Relaxed structures: WAs2

One point defect at a time was put into WAs2: W-on-As antisite (8-fold site); As-on-W antisite; K interstitial. The perfect cell has 36 atoms. Its lattice was held, and the atoms relaxed.

WAs2 (C2/m), relaxed in r2SCAN+rVV10:
{"group": "C2/m", "cell": {"a": 9.051, "b": 3.333, "c": 7.693, "beta": 119.4}, "sites": [["As", "4i", 0.0966, 0.5, 0.8926], ["As", "4i", 0.1448, 0, 0.5316], ["W", "4i", 0.1528, 0, 0.2015]]}

A neutral W-on-As antisite (8-fold site) in WAs2 (C2/m), 36-atom cell, relaxed in r2SCAN:
36
Lattice="-0.7506 5.0211 -6.7219 -0.7506 -5.0211 -6.7219 -9.0754 0 -0.0053" pbc="T T T"
W -7.308 0 -12.71
W -9.967 0 -12.116
As -9.122 -1.68 -10.327
As -4.58 0 -10.303
As -9.122 1.68 -10.327
As -6.762 -1.661 -9.893
As -6.762 1.661 -9.893
As -2.208 0 -9.848
W -5.943 -3.362 -8.062
W -1.382 -1.679 -8.082
W -5.93 0 -8.096
W -1.382 1.679 -8.082
W -5.943 3.362 -8.062
As -4.016 -1.67 -7.458
As -8.564 0 -7.464
As -4.016 1.67 -7.458
As -8.49 -3.4 -7.356
As -8.49 3.4 -7.356
As -2.03 -3.315 -6.06
As -2.03 3.315 -6.06
As -6.563 -1.685 -6.025
As -2.039 0 -6
As -6.563 1.685 -6.025
W -4.617 -3.315 -5.359
W -9.207 -1.641 -5.38
W -4.648 0 -5.382
W -9.207 1.641 -5.38
W -4.617 3.315 -5.359
As -3.83 -1.655 -3.558
As -8.373 0 -3.569
As -3.83 1.655 -3.558
As -5.981 0 -3.171
As -1.444 -1.663 -3.146
As -1.444 1.663 -3.146
W -0.642 0 -1.349
As -3.329 0 -0.667

A neutral W-on-As antisite (8-fold site) in WAs2 (C2/m), 36-atom cell, relaxed in PBEsol:
36
Lattice="-0.7716 4.9521 -6.6957 -0.7716 -4.9521 -6.6957 -9.0584 0 -0.0354" pbc="T T T"
W -7.345 0 -12.634
W -9.995 0 -12.106
As -9.14 -1.655 -10.318
As -4.608 0 -10.283
As -9.14 1.655 -10.318
As -6.778 -1.639 -9.875
As -6.778 1.639 -9.875
As -2.235 0 -9.815
W -5.946 0 -8.078
W -5.955 -3.313 -8.035
W -1.404 -1.656 -8.046
W -1.404 1.656 -8.046
W -5.955 3.313 -8.035
As -4.016 -1.642 -7.455
As -8.557 0 -7.482
As -4.016 1.642 -7.455
As -8.488 -3.358 -7.375
As -8.488 3.358 -7.375
As -2.06 -3.269 -6.022
As -6.591 -1.662 -6.011
As -2.071 0 -5.967
As -6.591 1.662 -6.011
As -2.06 3.269 -6.022
W -4.624 -3.254 -5.359
W -9.211 -1.62 -5.395
W -4.662 0 -5.378
W -9.211 1.62 -5.395
W -4.624 3.254 -5.359
As -3.835 -1.628 -3.552
As -8.373 0 -3.587
As -3.835 1.628 -3.552
As -5.983 0 -3.167
As -1.451 -1.641 -3.137
As -1.451 1.641 -3.137
W -0.642 0 -1.339
As -3.304 0 -0.686

A neutral W-on-As antisite (8-fold site) in WAs2 (C2/m), 36-atom cell, relaxed in r2SCAN+rVV10:
36
Lattice="-0.7471 4.9998 -6.7029 -0.7471 -4.9998 -6.7029 -9.0512 0 -0.0032" pbc="T T T"
W -7.291 0 -12.67
W -9.938 0 -12.08
As -9.094 -1.673 -10.294
As -4.562 0 -10.267
As -9.094 1.673 -10.294
As -6.744 -1.653 -9.866
As -6.744 1.653 -9.866
As -2.2 0 -9.822
W -1.375 -1.672 -8.059
W -5.914 0 -8.072
W -1.375 1.672 -8.059
W -5.926 -3.347 -8.039
W -5.926 3.347 -8.039
As -4 -1.664 -7.439
As -8.534 0 -7.445
As -4 1.664 -7.439
As -8.465 -3.384 -7.34
As -8.465 3.384 -7.34
As -2.026 -3.3 -6.038
As -6.548 -1.68 -6.001
As -2.036 0 -5.979
As -6.548 1.68 -6.001
As -2.026 3.3 -6.038
W -9.181 -1.633 -5.361
W -4.633 0 -5.367
W -9.181 1.633 -5.361
W -4.6 -3.306 -5.342
W -4.6 3.306 -5.342
As -8.349 0 -3.554
As -3.817 -1.648 -3.545
As -3.817 1.648 -3.545
As -5.966 0 -3.164
As -1.442 -1.657 -3.139
As -1.442 1.657 -3.139
W -0.644 0 -1.344
As -3.313 0 -0.67

A neutral As-on-W antisite in WAs2 (C2/m), 36-atom cell, relaxed in r2SCAN:
36
Lattice="-0.7506 5.0211 -6.7219 -0.7506 -5.0211 -6.7219 -9.0754 0 -0.0053" pbc="T T T"
As -7.171 0 -12.729
As -9.485 0 -11.726
As -9.079 -1.846 -10.274
As -4.624 0 -10.324
As -9.079 1.846 -10.274
As -6.721 -1.716 -9.88
As -2.302 0 -9.854
As -6.721 1.716 -9.88
W -5.922 -3.338 -8.07
W -1.419 -1.656 -8.12
W -5.972 0 -8.115
W -1.419 1.656 -8.12
W -5.922 3.338 -8.07
As -8.577 -3.282 -7.456
As -8.58 0 -7.517
As -8.577 3.282 -7.456
As -4.031 -1.672 -7.448
As -4.031 1.672 -7.448
As -2.043 -3.281 -6.087
As -2.043 3.281 -6.087
As -6.592 -1.646 -6.024
As -2.092 0 -6.04
As -6.592 1.646 -6.024
W -4.652 -3.263 -5.401
W -9.221 -1.561 -5.396
W -4.693 0 -5.382
W -9.221 1.561 -5.396
W -4.652 3.263 -5.401
As -3.848 -1.654 -3.567
As -3.848 1.654 -3.567
As -8.373 0 -3.538
As -1.471 -1.632 -3.146
As -5.994 0 -3.132
As -1.471 1.632 -3.146
W -0.675 0 -1.287
As -3.263 0 -0.7

A neutral As-on-W antisite in WAs2 (C2/m), 36-atom cell, relaxed in PBEsol:
36
Lattice="-0.7716 4.9521 -6.6957 -0.7716 -4.9521 -6.6957 -9.0584 0 -0.0354" pbc="T T T"
As -7.23 0 -12.703
As -9.579 0 -11.768
As -9.103 -1.821 -10.258
As -4.651 0 -10.29
As -9.103 1.821 -10.258
As -6.744 -1.687 -9.86
As -6.744 1.687 -9.86
As -2.32 0 -9.815
W -5.936 -3.298 -8.051
W -1.438 -1.643 -8.076
W -5.98 0 -8.089
W -1.438 1.643 -8.076
W -5.936 3.298 -8.051
As -8.559 -3.243 -7.472
As -8.571 0 -7.526
As -8.559 3.243 -7.472
As -4.033 -1.65 -7.444
As -4.033 1.65 -7.444
As -2.069 -3.246 -6.034
As -6.611 -1.63 -6
As -2.121 0 -6.006
As -6.611 1.63 -6
As -2.069 3.246 -6.034
W -4.662 -3.23 -5.396
W -9.222 -1.541 -5.41
W -4.703 0 -5.382
W -9.222 1.541 -5.41
W -4.662 3.23 -5.396
As -3.852 -1.633 -3.57
As -8.37 0 -3.552
As -3.852 1.633 -3.57
As -1.475 -1.609 -3.134
As -5.99 0 -3.145
As -1.475 1.609 -3.134
W -0.665 0 -1.277
As -3.241 0 -0.719

A neutral As-on-W antisite in WAs2 (C2/m), 36-atom cell, relaxed in r2SCAN+rVV10:
36
Lattice="-0.7471 4.9998 -6.7029 -0.7471 -4.9998 -6.7029 -9.0512 0 -0.0032" pbc="T T T"
As -7.154 0 -12.691
As -9.461 0 -11.701
As -4.609 0 -10.29
As -9.052 -1.837 -10.242
As -9.052 1.837 -10.242
As -6.703 -1.708 -9.853
As -6.703 1.708 -9.853
As -2.294 0 -9.833
W -1.414 -1.651 -8.097
W -5.955 0 -8.09
W -1.414 1.651 -8.097
W -5.905 -3.326 -8.046
W -5.905 3.326 -8.046
As -8.553 0 -7.497
As -8.548 -3.27 -7.436
As -4.016 -1.665 -7.43
As -4.016 1.665 -7.43
As -8.548 3.27 -7.436
As -2.038 -3.271 -6.061
As -2.038 3.271 -6.061
As -6.576 -1.64 -6
As -2.087 0 -6.02
As -6.576 1.64 -6
W -4.637 -3.252 -5.384
W -9.194 -1.556 -5.379
W -4.678 0 -5.365
W -9.194 1.556 -5.379
W -4.637 3.252 -5.384
As -3.835 -1.647 -3.554
As -3.835 1.647 -3.554
As -8.349 0 -3.525
As -1.468 -1.625 -3.139
As -5.979 0 -3.125
As -1.468 1.625 -3.139
W -0.672 0 -1.281
As -3.251 0 -0.703

A neutral K interstitial in WAs2 (C2/m), 36-atom cell, relaxed in r2SCAN:
37
Lattice="-0.7506 5.0211 -6.7219 -0.7506 -5.0211 -6.7219 -9.0754 0 -0.0053" pbc="T T T"
As -7.407 0 -12.814
W -9.966 0 -12.122
As -9.099 -1.588 -10.323
As -4.591 0 -10.315
As -9.099 1.588 -10.323
As -6.76 -1.588 -9.881
As -2.194 0 -9.884
As -6.76 1.588 -9.881
W -5.937 -3.288 -8.119
W -5.893 0 -8.081
W -5.937 3.288 -8.119
W -1.281 -1.562 -8.011
W -1.281 1.562 -8.011
As -8.523 -3.306 -7.485
As -8.523 3.306 -7.485
As -4.007 -1.657 -7.419
As -8.453 0 -7.389
As -4.007 1.657 -7.419
As -2.026 -3.364 -6.057
As -2.026 3.364 -6.057
As -6.586 -1.715 -5.996
As -2.006 0 -6.038
As -6.586 1.715 -5.996
W -4.753 -3.46 -5.465
W -4.756 0 -5.458
W -4.753 3.46 -5.465
W -9.171 -1.733 -5.362
W -9.171 1.733 -5.362
As -4.002 -2.011 -3.672
As -4.002 2.011 -3.672
As -8.398 0 -3.583
K -2.64 0 -3.376
As -5.961 0 -3.176
As -1.281 -2.014 -3.084
As -1.281 2.014 -3.084
W -0.527 0 -1.295
As -3.277 0 -0.715

A neutral K interstitial in WAs2 (C2/m), 36-atom cell, relaxed in PBEsol:
37
Lattice="-0.7716 4.9521 -6.6957 -0.7716 -4.9521 -6.6957 -9.0584 0 -0.0354" pbc="T T T"
As -7.452 0 -12.775
W -9.991 0 -12.109
As -9.114 -1.565 -10.31
As -4.616 0 -10.29
As -9.114 1.565 -10.31
As -6.783 -1.565 -9.859
As -6.783 1.565 -9.859
As -2.222 0 -9.844
W -5.948 -3.25 -8.103
W -5.906 0 -8.061
W -5.948 3.25 -8.103
W -1.303 -1.539 -7.971
W -1.303 1.539 -7.971
As -8.52 -3.265 -7.494
As -8.52 3.265 -7.494
As -4.006 -1.639 -7.417
As -8.445 0 -7.395
As -4.006 1.639 -7.417
As -2.061 -3.314 -6.022
As -6.605 -1.687 -5.98
As -2.042 0 -6.007
As -6.605 1.687 -5.98
As -2.061 3.314 -6.022
W -4.763 -3.413 -5.468
W -4.754 0 -5.451
W -4.763 3.413 -5.468
W -9.177 -1.703 -5.371
W -9.177 1.703 -5.371
As -3.998 -1.984 -3.677
As -3.998 1.984 -3.677
As -8.398 0 -3.593
K -2.649 0 -3.372
As -5.956 0 -3.185
As -1.297 -1.982 -3.065
As -1.297 1.982 -3.065
W -0.541 0 -1.292
As -3.253 0 -0.736

A neutral K interstitial in WAs2 (C2/m), 36-atom cell, relaxed in r2SCAN+rVV10:
37
Lattice="-0.7471 4.9998 -6.7029 -0.7471 -4.9998 -6.7029 -9.0512 0 -0.0032" pbc="T T T"
As -7.387 0 -12.774
W -9.937 0 -12.086
As -9.07 -1.581 -10.289
As -4.574 0 -10.281
As -9.07 1.581 -10.289
As -6.742 -1.581 -9.854
As -2.188 0 -9.859
As -6.742 1.581 -9.854
W -5.918 -3.275 -8.096
W -5.875 0 -8.056
W -5.918 3.275 -8.096
W -1.278 -1.556 -7.988
W -1.278 1.556 -7.988
As -8.496 -3.293 -7.466
As -8.496 3.293 -7.466
As -3.989 -1.65 -7.401
As -8.426 0 -7.369
As -3.989 1.65 -7.401
As -2.025 -3.35 -6.036
As -6.57 -1.707 -5.974
As -2.004 0 -6.017
As -6.57 1.707 -5.974
As -2.025 3.35 -6.036
W -4.736 -3.444 -5.449
W -4.737 0 -5.439
W -4.736 3.444 -5.449
W -9.147 -1.725 -5.344
W -9.147 1.725 -5.344
As -3.983 -2.007 -3.657
As -3.983 2.007 -3.657
As -8.374 0 -3.569
K -2.632 0 -3.366
As -5.945 0 -3.168
As -1.285 -2.01 -3.079
As -1.285 2.01 -3.079
W -0.53 0 -1.294
As -3.263 0 -0.717
